Relaxed structures from a DFT study of interstitial Mg in BN (P63/mmc)

They can include metastable forms and reference structures, such as a clean host or a free molecule. Learned potentials proposed many of the starting structures, and made any amorphous part.

A periodic cell (B48MgN48, charge +2), relaxed in r2SCAN+rVV10 with forces of up to 0.16 eV/Å left:
97
Lattice="3.7508 -6.4965 6.5286 -7.5016 0 6.5286 -5.001 -8.662 0" pbc="T T T"
Mg -5 -8.662 0.014
N -6.243 -7.945 1.75
B -2.482 -7.213 1.713
N -2.5 -5.779 1.697
B -1.246 -5.058 1.662
B -3.743 -5.049 1.739
N -3.75 -3.612 1.703
N -1.249 -3.611 1.692
B -2.503 -2.9 1.736
B 0.002 -2.911 1.704
N -3.759 -7.949 1.758
N -5.001 -5.767 1.803
N -2.508 -1.452 1.799
N 0 -1.438 1.751
B -3.717 -9.407 1.885
B -5 -7.183 1.892
B -1.282 -0.743 1.889
B -3.758 -12.259 4.846
B -8.742 -7.94 4.835
B -0.014 -5.774 4.843
N 1.24 -5.046 4.762
B -6.245 -3.618 4.837
N -5.003 -11.546 4.898
N -2.501 -11.549 4.882
B -7.501 -10.108 4.916
B -5.002 -10.104 4.926
B -2.501 -10.101 4.92
N -8.754 -9.382 4.879
N -6.253 -9.382 4.912
N -3.751 -9.382 4.917
N -1.25 -9.383 4.927
B -6.251 -7.938 4.921
B -3.75 -7.938 4.939
B -1.255 -7.941 4.92
N -7.502 -7.217 4.883
N -5.001 -7.217 4.921
N -2.501 -7.218 4.933
N 0 -7.217 4.876
B -7.501 -5.774 4.87
B -5 -5.773 4.925
B -2.503 -5.774 4.932
N -6.252 -5.052 4.889
N -3.752 -5.051 4.936
N -1.253 -5.052 4.904
B -3.748 -3.611 4.923
B -1.253 -3.609 4.914
N -5.002 -2.885 4.881
N -2.502 -2.886 4.931
B -4.984 -1.454 4.853
N -6.252 -12.275 8.137
B -5.005 -11.549 8.148
N -5.001 -10.109 8.13
B -6.25 -9.387 8.134
B -3.753 -9.387 8.141
N -6.25 -7.944 8.131
N -3.751 -7.943 8.139
B -5.002 -7.222 8.122
B -2.501 -7.223 8.143
N -7.504 -5.78 8.146
N -5.003 -5.777 8.143
B -6.254 -5.06 8.149
B -3.751 -5.057 8.136
B -3.769 -13.706 8.225
N -3.75 -12.274 8.195
B -7.501 -11.553 8.153
B -2.507 -11.542 8.241
N -7.501 -10.11 8.164
N -2.502 -10.108 8.183
B -8.738 -9.386 8.232
B -1.252 -9.387 8.204
N -8.753 -7.943 8.201
N -1.25 -7.944 8.188
B -7.497 -7.222 8.152
B -0.01 -7.22 8.239
N -2.5 -5.779 8.15
N 0.001 -5.778 8.194
B -1.253 -5.052 8.152
N -6.252 -3.612 8.193
N -3.752 -3.615 8.168
B -4.996 -2.901 8.227
N -9.992 -10.114 8.318
B -7.472 -14.418 11.197
B -3.753 -7.976 11.197
B -5.037 -5.755 11.2
N -8.754 -13.722 11.334
N -6.245 -13.709 11.28
B -6.25 -12.261 11.346
B -5.008 -10.112 11.345
N -3.751 -9.392 11.28
N -4.995 -7.213 11.329
N -2.509 -7.213 11.334
B -8.754 -12.249 11.377
N -7.503 -11.549 11.39
N -5.002 -11.548 11.376
B -7.507 -10.102 11.418
N -6.252 -9.382 11.387
B -6.272 -7.949 11.371

A periodic cell (B48MgN48), relaxed in r2SCAN+rVV10 with forces of up to 0.13 eV/Å left:
97
Lattice="3.7508 -6.4965 6.5286 -7.5016 0 6.5286 -5.001 -8.662 0" pbc="T T T"
B -1.253 -5.051 1.694
N -3.749 -3.609 1.689
N -2.501 -5.78 1.775
B -3.752 -5.051 1.777
N -1.246 -3.603 1.753
B -2.501 -2.889 1.772
B 0 -2.878 1.815
B -5 -7.211 1.932
B -2.492 -7.221 1.891
N -5.001 -5.762 1.857
N -2.509 -1.448 1.895
B -3.719 -9.393 2.121
N -6.272 -7.949 2.107
N -3.731 -7.947 2.123
N 0.001 -1.434 2.071
B -1.281 -0.731 2.132
N 1.24 -5.044 4.636
B -4.996 -1.438 4.668
B -3.753 -12.272 4.833
N -8.754 -9.38 4.824
B -8.752 -7.937 4.811
N -0.003 -7.216 4.767
B -0.006 -5.773 4.775
B -6.256 -3.608 4.789
N -5.004 -2.878 4.8
N -2.495 -11.561 4.855
N -1.248 -9.387 4.922
B -1.248 -7.941 4.909
B -7.505 -5.77 4.911
N -1.25 -5.053 4.912
N -6.254 -5.05 4.919
B -3.757 -3.603 4.911
N -5 -11.554 4.978
B -7.507 -10.102 4.962
B -4.998 -10.11 5.048
B -2.496 -10.115 4.962
N -3.745 -9.389 5.047
B -6.257 -7.939 5.022
B -3.75 -7.939 5.031
N -7.509 -7.215 4.961
N -5.004 -7.218 5.035
N -2.497 -7.218 4.991
B -5.004 -5.774 4.973
B -2.503 -5.774 4.96
N -3.753 -5.048 4.957
B -1.254 -3.61 4.953
N -2.503 -2.883 4.957
N -6.253 -9.388 5.055
Mg 3.736 -6.501 6.53
N -3.751 -7.941 8.018
B -5.002 -7.216 8.024
B -2.498 -7.22 8.032
N -5.006 -5.766 8.006
N -2.498 -5.771 7.998
B -3.751 -5.047 8.005
N -6.248 -12.27 8.095
B -4.995 -11.551 8.142
B -7.501 -11.547 8.1
N -7.505 -10.105 8.141
N -5.001 -10.107 8.096
N -2.497 -10.107 8.134
B -6.252 -9.383 8.093
B -3.748 -9.385 8.082
B -1.247 -9.383 8.141
N -6.255 -7.939 8.061
N -1.243 -7.939 8.09
B -7.503 -7.215 8.143
N -7.505 -5.769 8.131
B -1.247 -5.052 8.091
B -6.256 -5.043 8.091
N -3.755 -3.602 8.076
B 0 -7.22 8.242
N 0 -5.776 8.227
N -6.258 -3.597 8.2
B -5.001 -2.885 8.222
N -3.749 -12.28 8.252
B -2.499 -11.548 8.265
B -8.748 -9.382 8.277
N -8.749 -7.939 8.283
B -3.758 -13.719 8.381
N -9.992 -10.112 8.415
B -7.471 -14.43 10.926
N -5.027 -7.206 10.925
N -2.478 -7.21 10.938
B -5.033 -5.763 10.927
N -8.752 -13.722 10.994
B -3.754 -7.939 11.149
N -6.244 -13.71 11.16
B -8.751 -12.277 11.243
N -3.75 -9.392 11.199
B -6.261 -7.938 11.158
B -6.249 -12.269 11.283
N -7.504 -11.554 11.304
B -4.998 -10.103 11.276
N -6.252 -9.379 11.278
N -5.004 -11.546 11.364
B -7.5 -10.105 11.36

A periodic cell (B48MgN48, charge -2), relaxed in r2SCAN+rVV10 with forces of up to 0.15 eV/Å left:
97
Lattice="3.7508 -6.4965 6.5286 -7.5016 0 6.5286 -5.001 -8.662 0" pbc="T T T"
B -1.253 -0.723 1.578
B -1.256 -5.045 1.707
N -3.759 -3.616 1.722
N -2.504 -5.777 1.808
B -3.756 -5.051 1.827
N -1.247 -3.607 1.76
B -2.51 -2.875 1.79
N -2.533 -1.464 1.837
B -2.514 -7.223 1.893
B 0.013 -2.881 1.861
N -5.006 -5.757 1.954
B -3.737 -9.41 2.118
N -6.253 -7.905 2.082
B -5.02 -7.199 2.148
N 0.032 -1.465 2.071
N -3.74 -7.938 2.184
N 1.23 -5.043 4.627
B -5.014 -1.445 4.671
B -3.761 -12.271 4.808
N -2.512 -11.545 4.817
B -8.76 -7.923 4.815
N 0.009 -7.216 4.784
B -0.001 -5.772 4.78
B -6.254 -3.613 4.755
N -5.001 -2.895 4.775
B -7.517 -10.097 4.924
B -2.501 -10.107 4.936
N -8.766 -9.38 4.851
N -1.247 -9.383 4.913
B -1.236 -7.938 4.926
N -7.499 -7.212 4.942
B -7.504 -5.773 4.893
N -6.25 -5.051 4.918
N -1.249 -5.052 4.926
B -3.755 -3.609 4.908
B -1.255 -3.607 4.95
N -2.506 -2.886 4.946
N -5.006 -11.553 4.963
B -5.009 -10.105 4.978
N -6.26 -9.385 5.001
N -3.751 -9.385 5.026
B -6.255 -7.939 4.977
B -3.746 -7.94 5.03
N -4.999 -7.217 5.042
N -2.488 -7.219 5.018
B -5.001 -5.773 4.989
B -2.495 -5.777 4.988
N -3.748 -5.053 4.98
Mg -7.501 -0.012 6.522
N -6.265 -7.939 8.035
N -3.755 -7.939 8.011
B -5.008 -7.216 8.023
N -5.002 -5.771 8.028
N -6.246 -12.27 8.109
B -7.498 -11.549 8.105
B -4.998 -11.547 8.146
N -7.505 -10.104 8.127
N -5.004 -10.102 8.073
N -2.503 -10.106 8.135
B -6.258 -9.381 8.066
B -3.751 -9.382 8.064
N -1.254 -7.943 8.112
B -7.516 -7.218 8.127
B -2.498 -7.218 8.077
N -7.506 -5.773 8.141
N -2.493 -5.772 8.054
B -6.252 -5.05 8.119
B -3.743 -5.051 8.077
B -1.236 -5.059 8.131
N -3.747 -3.604 8.093
B -1.249 -9.383 8.161
B 0.007 -7.232 8.239
N 0.013 -5.775 8.204
N -6.241 -3.612 8.239
B -4.993 -2.886 8.247
N -3.752 -12.26 8.279
B -2.499 -11.544 8.297
B -8.752 -9.384 8.273
N -8.761 -7.94 8.268
B -3.738 -13.711 8.384
N -9.983 -10.114 8.428
B -3.734 -7.956 10.9
N -5.015 -7.218 10.867
B -5.015 -5.746 10.938
N -8.784 -13.691 10.989
N -2.5 -7.252 10.974
N -3.746 -9.398 11.095
N -6.221 -13.693 11.217
B -8.765 -12.275 11.197
B -4.996 -10.105 11.224
N -6.249 -9.381 11.243
B -6.24 -7.935 11.158
B -6.242 -12.282 11.264
N -7.505 -11.549 11.295
N -4.994 -11.539 11.331
B -7.498 -10.111 11.346
B -7.499 -14.434 11.477

A periodic cell (B48MgN48, charge +1, net moment 1 μB), relaxed in r2SCAN+rVV10 with forces of up to 0.12 eV/Å left:
97
Lattice="3.7508 -6.4965 6.5286 -7.5016 0 6.5286 -5.001 -8.662 0" pbc="T T T"
B -1.249 -5.053 1.698
N -3.748 -3.611 1.7
B -2.489 -7.214 1.846
N -2.501 -5.777 1.77
B -3.747 -5.05 1.785
N -1.249 -3.608 1.754
B -2.501 -2.891 1.772
B 0.001 -2.897 1.823
N -5.002 -5.767 1.882
N -2.506 -1.445 1.859
B -3.726 -9.398 2.041
N -6.255 -7.938 2.009
N -3.749 -7.939 2.024
N -0.001 -1.446 2.016
B -1.274 -0.735 2.047
B -5.001 -7.19 2.058
N 1.244 -5.048 4.675
B -4.991 -1.448 4.713
B -3.753 -12.269 4.828
N -2.498 -11.553 4.842
N -8.756 -9.383 4.842
B -8.751 -7.94 4.819
N 0.001 -7.218 4.796
B -0.006 -5.774 4.794
B -6.251 -3.611 4.788
N -5.003 -2.884 4.812
B -2.498 -10.107 4.941
N -1.248 -9.383 4.912
B -1.251 -7.939 4.91
N -7.509 -7.215 4.94
B -7.506 -5.771 4.894
N -1.248 -5.054 4.914
N -6.256 -5.048 4.912
B -3.752 -3.608 4.918
B -1.25 -3.61 4.947
N -4.998 -11.552 4.955
B -7.505 -10.107 4.95
B -5.001 -10.108 5.011
N -6.254 -9.383 5.013
N -3.748 -9.386 5.01
B -6.258 -7.938 5.008
B -3.751 -7.939 5.019
N -5.005 -7.216 5.017
N -2.5 -7.218 4.977
B -5.004 -5.77 4.974
B -2.501 -5.773 4.961
N -3.752 -5.05 4.963
N -2.502 -2.887 4.953
Mg -1.256 -15.15 6.527
N -3.748 -7.941 8.036
B -5.001 -7.217 8.034
B -2.495 -7.219 8.045
N -5.004 -5.77 8.044
N -2.498 -5.773 8.041
B -3.751 -5.048 8.043
N -6.251 -12.27 8.101
B -7.502 -11.547 8.107
B -5.001 -11.548 8.136
N -7.505 -10.103 8.139
N -5 -10.106 8.091
N -2.497 -10.109 8.143
B -6.252 -9.383 8.092
B -3.748 -9.386 8.079
N -6.253 -7.939 8.075
N -1.243 -7.941 8.113
B -7.502 -7.217 8.142
N -7.505 -5.773 8.141
B -1.248 -5.05 8.103
B -6.255 -5.05 8.114
N -3.755 -3.605 8.1
N -3.75 -12.273 8.242
B -1.247 -9.385 8.16
B -0.001 -7.217 8.235
N 0.003 -5.773 8.211
N -6.255 -3.604 8.214
B -5 -2.888 8.227
B -3.761 -13.708 8.338
B -2.502 -11.545 8.267
B -8.748 -9.382 8.257
N -8.754 -7.939 8.254
N -9.997 -10.109 8.376
B -7.478 -14.423 11.007
N -8.752 -13.712 11.047
B -3.751 -7.965 11.001
N -5.005 -7.217 11.024
N -2.496 -7.218 11.04
B -5.027 -5.759 11.007
N -6.247 -13.712 11.196
B -8.754 -12.26 11.236
N -3.75 -9.389 11.174
B -6.264 -7.943 11.204
B -6.252 -12.266 11.284
N -7.504 -11.549 11.303
B -5.005 -10.107 11.269
N -6.252 -9.38 11.283
N -5.005 -11.546 11.354
B -7.503 -10.103 11.357

A periodic cell (B48MgN48, charge +1, net moment 1 μB), relaxed in r2SCAN+rVV10 with forces of up to 0.18 eV/Å left:
97
Lattice="3.7508 -6.4965 6.5286 -7.5016 0 6.5286 -5.001 -8.662 0" pbc="T T T"
N -3.734 -3.609 1.488
N -5 -5.764 1.619
N -2.494 -5.764 1.626
B -3.743 -5.055 1.577
B -1.243 -5.044 1.631
N -1.244 -3.6 1.621
B -2.486 -2.878 1.576
B 0.005 -2.876 1.649
N -2.497 -1.435 1.617
B -3.748 -9.369 1.67
N -6.25 -7.929 1.669
N -3.748 -7.929 1.662
B -4.997 -7.21 1.656
B -2.497 -7.207 1.652
N 0.002 -1.432 1.653
B -1.245 -0.708 1.656
B -3.758 -12.27 4.874
N -5.007 -11.549 4.872
N -2.506 -11.549 4.864
B -5.007 -10.108 4.88
B -2.507 -10.109 4.858
N -6.254 -9.385 4.908
N -3.755 -9.387 4.877
N -1.257 -9.383 4.877
B -8.753 -7.932 4.949
B -6.257 -7.943 4.917
B -3.757 -7.945 4.885
B -1.26 -7.939 4.879
N -7.506 -7.22 4.924
N -5.005 -7.225 4.914
N -2.508 -7.218 4.891
N -0.012 -7.214 4.906
B -7.508 -5.784 4.945
B -5.006 -5.788 4.948
B -2.507 -5.774 4.894
B -0.009 -5.77 4.896
N -3.76 -5.05 4.917
N -1.259 -5.051 4.883
N 1.244 -5.051 4.901
B -3.742 -3.615 4.944
B -1.253 -3.61 4.889
N -2.506 -2.885 4.923
B -7.497 -10.104 4.957
N -8.743 -9.372 5.03
N -6.257 -5.076 5.01
N -5.011 -2.877 4.984
B -6.254 -3.65 5.054
B -4.969 -1.429 5.116
B -3.785 -9.386 7.928
B -1.209 -9.388 7.934
N -5.014 -10.102 8.018
B -2.501 -7.165 7.991
N -2.495 -5.738 8.041
N -6.25 -12.252 8.125
N -3.746 -12.261 8.145
B -2.497 -11.551 8.131
B -7.502 -11.534 8.135
B -5.002 -11.543 8.099
N -7.504 -10.092 8.143
N -2.495 -10.085 8.082
B -6.261 -9.373 8.093
N -6.247 -7.93 8.126
N -3.743 -7.939 8.064
N -1.249 -7.939 8.08
B -5.012 -7.2 8.106
B 0.019 -7.199 8.123
N -4.995 -5.765 8.134
N -0.001 -5.765 8.148
B -3.747 -5.029 8.105
B -1.247 -5.027 8.106
N -3.752 -3.592 8.14
B -3.747 -13.706 8.172
N -10.002 -10.091 8.179
B -8.751 -9.369 8.173
N -8.749 -7.927 8.181
B -7.501 -7.206 8.162
N -7.495 -5.765 8.17
B -6.248 -5.042 8.159
N -6.248 -3.598 8.165
B -4.999 -2.872 8.169
Mg -2.5 -8.657 9.787
B -7.507 -14.421 11.446
N -8.757 -13.714 11.432
N -6.258 -13.711 11.433
B -8.758 -12.269 11.396
B -6.258 -12.266 11.409
N -7.508 -11.548 11.383
N -5.004 -11.543 11.431
B -7.51 -10.107 11.395
B -5.021 -10.109 11.45
N -6.258 -9.381 11.433
N -3.753 -9.366 11.492
B -6.273 -7.939 11.477
N -2.508 -7.225 11.49
B -5.011 -5.763 11.476
B -3.795 -7.918 11.642
N -5.025 -7.209 11.565

A periodic cell (B48MgN48, net moment 2 μB), relaxed in r2SCAN+rVV10 with forces of up to 0.24 eV/Å left:
97
Lattice="3.7508 -6.4965 6.5286 -7.5016 0 6.5286 -5.001 -8.662 0" pbc="T T T"
N -6.248 -7.936 1.626
B -4.999 -7.212 1.639
N -4.997 -5.77 1.601
N -2.498 -5.772 1.591
B -1.249 -5.051 1.587
B -3.747 -5.049 1.579
N -3.746 -3.604 1.561
N -1.247 -3.607 1.589
B -2.497 -2.88 1.569
N -2.497 -1.438 1.577
B -1.248 -0.716 1.646
N -3.749 -7.934 1.706
B -2.498 -7.215 1.668
B -0.007 -2.881 1.692
B -3.745 -9.37 1.83
N 0.003 -1.437 1.75
B -6.251 -3.635 4.601
B -3.724 -3.637 4.604
N -4.987 -2.921 4.605
B -7.486 -10.094 4.725
N -8.714 -9.366 4.661
B -4.986 -5.791 4.725
N -6.24 -5.072 4.682
N -3.728 -5.075 4.694
N -2.491 -2.892 4.733
N -6.233 -9.385 4.835
B -8.738 -7.941 4.75
B -6.236 -7.943 4.822
N -7.484 -7.221 4.789
N -4.983 -7.225 4.837
B -7.496 -5.785 4.769
B -2.477 -5.79 4.816
B -1.236 -3.61 4.849
B -4.988 -10.107 4.936
B -3.736 -7.949 4.913
B -1.233 -7.947 4.946
N -2.485 -7.228 4.903
N 0.014 -7.22 4.912
B 0.015 -5.776 4.912
N -1.237 -5.054 4.859
B -4.989 -1.418 4.861
B -3.735 -12.266 5.041
N -4.991 -11.551 4.954
N -3.737 -9.389 5.002
N -1.236 -9.388 5.013
N 1.259 -5.047 4.961
B -2.487 -10.112 5.087
N -2.491 -11.548 5.215
Mg -4.98 -2.715 6.734
B -3.748 -13.71 8.127
N -3.75 -12.267 8.133
B -4.998 -11.544 8.148
B -2.499 -11.545 8.112
N -5.002 -10.101 8.148
N -2.499 -10.1 8.115
B -3.75 -9.38 8.119
B -1.248 -9.377 8.096
N -3.748 -7.937 8.114
N -1.247 -7.936 8.086
B -2.496 -7.216 8.112
B 0.002 -7.212 8.102
N -7.499 -5.771 8.127
N -2.499 -5.77 8.118
N 0.002 -5.768 8.103
B -1.248 -5.049 8.127
N -6.25 -12.267 8.163
B -6.251 -9.38 8.202
N -8.751 -7.937 8.236
N -6.252 -7.938 8.163
B -7.501 -7.217 8.168
B -4.999 -7.22 8.15
N -4.999 -5.776 8.193
B -6.251 -5.054 8.183
B -3.745 -5.054 8.196
N -6.248 -3.602 8.236
B -7.491 -11.545 8.262
N -7.502 -10.099 8.31
N -3.753 -3.601 8.267
B -8.757 -9.374 8.371
N -10.003 -10.101 8.508
B -10.01 -11.594 8.869
N -2.517 -7.196 11.209
B -7.503 -14.43 11.328
N -3.733 -9.386 11.254
B -3.744 -7.925 11.259
N -8.75 -13.704 11.447
N -6.242 -13.714 11.355
B -6.243 -12.276 11.412
N -4.989 -11.55 11.357
B -4.987 -10.108 11.352
N -6.235 -9.387 11.43
B -6.238 -7.942 11.416
N -4.996 -7.214 11.365
B -4.994 -5.77 11.439
N -7.491 -11.55 11.501
B -7.487 -10.108 11.501
B -8.748 -12.266 11.568

A periodic cell (B48MgN48, net moment 2 μB), relaxed in r2SCAN+rVV10 with forces of up to 0.19 eV/Å left:
97
Lattice="3.7508 -6.4965 6.5286 -7.5016 0 6.5286 -5.001 -8.662 0" pbc="T T T"
N -4.959 -5.757 1.437
B -4.971 -7.199 1.548
N -6.224 -7.919 1.552
B -3.721 -5.027 1.578
N -3.734 -3.584 1.585
N -2.481 -1.415 1.645
B -1.226 -0.7 1.643
B -3.728 -9.36 1.68
N -3.726 -7.916 1.655
B -2.476 -7.196 1.69
N -2.48 -5.751 1.699
B -1.232 -5.026 1.742
N -1.236 -3.582 1.731
B -2.486 -2.859 1.673
B 0.02 -2.863 1.718
N 0.022 -1.419 1.696
B -3.76 -12.254 4.814
N -5.009 -11.534 4.811
N -2.504 -11.535 4.805
B -5.01 -10.093 4.826
B -2.506 -10.091 4.802
N -3.757 -9.37 4.805
N -1.256 -9.367 4.834
B -1.261 -7.923 4.846
N -2.513 -7.203 4.841
B -0.013 -5.756 4.849
N -1.264 -5.038 4.842
N 1.239 -5.035 4.843
B -1.26 -3.593 4.848
B -7.512 -10.092 4.895
N -8.76 -9.366 4.947
N -6.261 -9.371 4.871
B -3.76 -7.929 4.857
N -0.012 -7.2 4.877
B -2.516 -5.758 4.865
N -3.77 -5.04 4.926
B -6.255 -3.579 4.947
B -3.761 -3.587 4.943
N -2.508 -2.871 4.87
B -8.765 -7.933 5.041
B -6.259 -7.939 4.996
N -5.011 -7.211 4.961
B -5.007 -5.773 5.039
N -4.99 -2.858 5.01
B -5.008 -1.43 4.982
N -7.51 -7.224 5.154
N -6.272 -5.065 5.189
N -7.534 -2.856 5.206
B -7.5 -5.798 5.35
N -8.757 -5.034 5.254
B -2.447 -11.538 7.793
N -2.472 -10.077 7.797
B -3.735 -9.335 7.828
N -6.269 -12.265 7.922
N -3.699 -12.247 7.912
N -4.977 -10.054 7.894
B -3.72 -13.698 8.002
B -7.492 -11.533 8.036
B -1.227 -9.356 7.988
B -6.229 -9.35 8.036
N -3.731 -7.905 7.981
N -1.23 -7.915 8.049
B -2.48 -7.189 8.034
B -1.241 -5.025 8.002
B -5.019 -11.533 8.088
N -7.477 -10.082 8.102
N -6.231 -7.91 8.14
B -4.981 -7.189 8.11
B 0.02 -7.189 8.105
N -2.486 -5.754 8.071
N 0.024 -5.745 8.052
B -3.734 -5.029 8.131
N -3.741 -3.589 8.131
N -9.981 -10.082 8.199
B -8.726 -9.364 8.182
N -8.728 -7.918 8.229
B -7.48 -7.194 8.227
N -4.983 -5.75 8.191
B -6.231 -5.026 8.242
N -6.234 -3.585 8.247
B -4.984 -2.864 8.19
N -7.484 -5.749 8.271
Mg -3.754 -11.068 9.842
N -8.76 -13.698 11.411
B -8.755 -12.256 11.387
B -5.013 -5.755 11.419
B -7.512 -14.423 11.47
N -6.259 -13.696 11.541
N -7.502 -11.532 11.466
B -7.514 -10.088 11.476
B -6.267 -7.915 11.511
N -5.018 -7.195 11.511
N -2.514 -7.202 11.503
B -6.263 -12.257 11.59
N -6.275 -9.359 11.619
B -3.77 -7.916 11.59
B -5.032 -10.059 11.798

A periodic cell (B48MgN48), relaxed in r2SCAN+rVV10 with forces of up to 0.17 eV/Å left:
97
Lattice="3.7508 -6.4965 6.5286 -7.5016 0 6.5286 -5.001 -8.662 0" pbc="T T T"
N -4.995 -5.775 1.545
B -3.743 -5.05 1.53
N -3.741 -3.606 1.491
N -6.249 -7.936 1.61
B -4.994 -7.219 1.615
N -2.492 -5.774 1.581
B -1.242 -5.048 1.638
N -1.234 -3.603 1.64
B -2.489 -2.883 1.551
N -2.496 -1.438 1.551
N -3.744 -7.947 1.692
B -2.496 -7.217 1.669
B -1.249 -0.717 1.661
B -3.749 -9.384 1.847
B 0.006 -2.882 1.828
N -0.006 -1.437 1.831
N -4.988 -2.878 4.283
B -6.247 -3.611 4.482
B -3.731 -3.61 4.529
B -4.99 -1.427 4.453
N -8.738 -9.382 4.598
B -4.987 -5.78 4.642
N -6.238 -5.054 4.585
N -3.736 -5.056 4.615
N -2.48 -2.886 4.64
B -7.485 -10.104 4.675
B -8.739 -7.94 4.743
B -7.487 -5.774 4.727
N -6.242 -9.385 4.839
B -6.239 -7.94 4.811
N -7.489 -7.218 4.78
N -4.989 -7.216 4.803
B -2.49 -5.775 4.783
B -1.238 -3.609 4.833
B -4.992 -10.106 4.942
B -3.74 -7.94 4.9
B -1.24 -7.942 4.946
N -2.49 -7.216 4.887
N 0.012 -7.219 4.931
B 0.01 -5.775 4.944
N -1.24 -5.052 4.863
N -4.994 -11.551 4.984
N -3.741 -9.383 4.997
N -1.238 -9.386 5.006
N 1.263 -5.056 5.017
B -3.742 -12.274 5.074
B -2.49 -10.109 5.065
N -2.487 -11.556 5.17
Mg -5.004 -2.889 6.742
N -2.499 -10.101 8.027
B -1.245 -9.376 8.026
N -1.252 -7.927 8.008
B 0.002 -7.21 8.043
B -3.751 -13.709 8.1
N -3.754 -12.266 8.095
B -5.006 -11.543 8.142
B -2.498 -11.547 8.051
N -5.003 -10.1 8.14
B -3.75 -9.378 8.071
N -3.752 -7.932 8.091
B -2.505 -7.204 8.072
N -0.004 -5.766 8.083
N -6.262 -12.262 8.213
B -6.25 -9.379 8.235
N -8.751 -7.943 8.248
N -6.249 -7.936 8.21
B -7.498 -7.214 8.224
B -4.999 -7.212 8.212
N -7.493 -5.766 8.228
N -2.509 -5.758 8.165
B -1.255 -5.042 8.151
B -3.754 -5.042 8.349
B -7.505 -11.542 8.382
N -7.495 -10.099 8.384
B -8.751 -9.383 8.387
N -4.999 -5.775 8.355
B -6.245 -5.044 8.365
N -10.002 -10.12 8.591
N -6.236 -3.595 8.586
N -3.766 -3.597 8.585
B -10.004 -11.544 8.972
N -3.743 -9.382 11.137
N -2.489 -7.214 11.147
B -3.742 -7.938 11.212
B -7.489 -14.439 11.348
N -4.986 -11.549 11.332
B -4.988 -10.106 11.302
N -6.237 -13.718 11.359
B -6.236 -12.273 11.423
N -6.234 -9.386 11.421
B -6.238 -7.942 11.431
N -4.984 -7.223 11.395
N -8.733 -13.723 11.514
N -7.485 -11.554 11.531
B -7.487 -10.108 11.505
B -4.987 -5.78 11.491
B -8.736 -12.279 11.605

A periodic cell (B48MgN48, charge -1, net moment 1 μB), relaxed in r2SCAN+rVV10 with forces of up to 0.21 eV/Å left:
97
Lattice="3.7508 -6.4965 6.5286 -7.5016 0 6.5286 -5.001 -8.662 0" pbc="T T T"
N -6.268 -7.937 1.474
B -5.018 -7.212 1.507
N -5.017 -5.766 1.504
B -1.27 -0.717 1.548
B -3.766 -9.38 1.605
N -3.768 -7.938 1.56
B -2.518 -7.216 1.616
N -2.521 -5.771 1.603
B -1.267 -5.052 1.596
B -3.77 -5.046 1.568
N -3.776 -3.601 1.591
N -1.27 -3.602 1.607
B -2.524 -2.88 1.584
B -0.017 -2.881 1.602
N -2.524 -1.436 1.567
N -0.017 -1.439 1.573
B -7.726 -5.655 4.229
N -7.558 -7.19 4.486
N -6.3 -5.021 4.504
N -6.285 -9.352 4.611
B -6.312 -7.899 4.556
N -5.027 -7.2 4.596
B -5.067 -5.75 4.618
N -5.006 -11.57 4.737
B -7.51 -10.083 4.707
B -3.779 -7.925 4.721
N -3.776 -5.045 4.745
B -1.263 -3.625 4.676
B -3.743 -12.284 4.754
N -8.76 -9.377 4.811
N -3.752 -9.362 4.758
B -8.749 -7.916 4.759
N -2.514 -7.211 4.803
B -2.53 -5.774 4.77
B -0.006 -5.781 4.82
N -1.262 -5.062 4.752
N 1.251 -5.063 4.806
B -6.268 -3.628 4.797
B -3.764 -3.606 4.795
N -2.499 -2.884 4.764
N -2.509 -11.543 4.863
B -5.035 -10.06 4.934
B -2.516 -10.085 4.858
B -1.266 -7.933 4.907
N -0.009 -7.215 4.932
N -5.008 -2.886 4.866
B -5 -1.442 4.894
N -1.262 -9.375 4.964
B -0.012 -10.098 5.085
N -8.778 -5.039 5.2
Mg -5.224 -11.257 6.909
B -3.761 -13.706 8.05
N -3.769 -12.258 7.98
B -2.514 -11.545 8.078
B -0.023 -7.207 8.135
N -10.01 -10.1 8.214
N -2.524 -10.099 8.203
B -1.278 -9.375 8.159
N -8.768 -7.941 8.242
N -1.273 -7.931 8.172
B -2.521 -7.208 8.227
N -7.518 -5.777 8.194
N -5.019 -5.768 8.232
N -0.017 -5.765 8.15
B -6.272 -5.05 8.184
N -6.264 -3.604 8.164
B -5.01 -2.881 8.226
B -8.757 -9.383 8.32
N -3.769 -7.931 8.305
B -7.514 -7.222 8.262
B -5.02 -7.213 8.309
N -2.516 -5.763 8.257
B -3.767 -5.045 8.271
B -1.259 -5.044 8.335
N -3.754 -3.601 8.323
B -3.765 -9.376 8.421
N -6.263 -7.945 8.387
B -7.495 -11.557 8.516
N -7.509 -10.105 8.524
N -6.223 -12.275 8.567
B -6.237 -9.389 8.575
N -4.976 -10.116 8.714
B -4.774 -11.685 9.101
B -4.997 -5.782 11.443
B -7.494 -14.432 11.484
N -8.756 -13.712 11.48
N -6.259 -13.702 11.476
B -8.759 -12.266 11.507
N -3.758 -9.385 11.518
B -3.75 -7.951 11.511
N -5.004 -7.22 11.513
N -2.503 -7.218 11.471
B -6.25 -12.252 11.645
N -7.523 -11.542 11.637
B -6.258 -7.939 11.551
B -5.015 -10.118 11.664
N -6.268 -9.37 11.673
